Relaxed structures: Ge4SiC

One point defect at a time was put into Ge4SiC: C vacancy; Si-on-C antisite; Si-on-Ge antisite (site 3 of 4). The perfect cell has 24 atoms. Its lattice was held, and the atoms relaxed.

A neutral C vacancy in Ge4SiC (P3m1), 24-atom cell, relaxed in PBE (GPAW):
{"group": "P3m1", "cell": {"a": 7.58, "c": 9.333}, "sites": [["C", "3d", 0.017, 0.5085, 0.1026], ["Ge", "1b", "1/3", "2/3", 0.4083], ["Ge", "1b", "1/3", "2/3", 0.6733], ["Ge", "1c", "2/3", "1/3", 0.0323], ["Ge", "1c", "2/3", "1/3", 0.7563], ["Ge", "3d", 0.1651, 0.3301, 0.778], ["Ge", "3d", 0.1766, 0.3532, 0.0486], ["Ge", "3d", 0.3072, 0.1536, 0.3882], ["Ge", "3d", 0.325, 0.1625, 0.6585], ["Si", "1a", 0, 0, 0.19], ["Si", "3d", 0.0018, 0.5009, 0.3057]]}

A neutral Si-on-C antisite in Ge4SiC (P3m1), 24-atom cell, relaxed in PBE (GPAW):
{"group": "P3m1", "cell": {"a": 7.58, "c": 9.333}, "sites": [["C", "3d", 0.0166, 0.5083, 0.092], ["Ge", "1b", "1/3", "2/3", 0.3918], ["Ge", "1b", "1/3", "2/3", 0.6479], ["Ge", "1c", "2/3", "1/3", 0.0388], ["Ge", "1c", "2/3", "1/3", 0.7766], ["Ge", "3d", 0.1705, 0.3411, 0.7603], ["Ge", "3d", 0.1832, 0.3663, 0.0243], ["Ge", "3d", 0.3395, 0.1698, 0.6656], ["Ge", "3d", 0.3448, 0.1724, 0.4019], ["Si", "1a", 0, 0, 0.0909], ["Si", "1a", 0, 0, 0.3362], ["Si", "3d", 0.0032, 0.5016, 0.2951]]}

A neutral Si-on-Ge antisite (site 3 of 4) in Ge4SiC (P3m1), 24-atom cell, relaxed in PBE (GPAW):
{"group": "P3m1", "cell": {"a": 7.58, "c": 9.333}, "sites": [["C", "1c", "2/3", "1/3", 0.0939], ["C", "3d", 0.1659, 0.3317, 0.096], ["Ge", "1a", 0, 0, 0.4021], ["Ge", "1b", "1/3", "2/3", 0.0326], ["Ge", "1b", "1/3", "2/3", 0.7653], ["Ge", "3d", 0.3284, 0.1642, 0.7637], ["Ge", "3d", 0.3321, 0.166, 0.0311], ["Ge", "3d", 0.5, 0.0001, 0.3968], ["Ge", "3d", 0.5003, 0.0005, 0.6612], ["Si", "1a", 0, 0, 0.6619], ["Si", "1c", "2/3", "1/3", 0.2979], ["Si", "3d", 0.166, 0.332, 0.2999]]}
